Relaxed structures: Ba2PbO4

In Ba2PbO4, every Ba atom was replaced by Ca or Cd. Each began in the structure of Ba2PbO4, and the atoms and the lattice relaxed within its symmetry.

Ba2PbO4 (Pbam), relaxed in PBEsol (VASP):
{"group": "Pbam", "cell": {"a": 6.474, "b": 10.576, "c": 3.585}, "sites": [["Ba", "4h", 0.069, 0.322, 0.5], ["O", "4g", 0.1284, 0.814, 0], ["O", "4h", 0.2117, 0.0525, 0.5], ["Pb", "2a", 0, 0, 0]]}
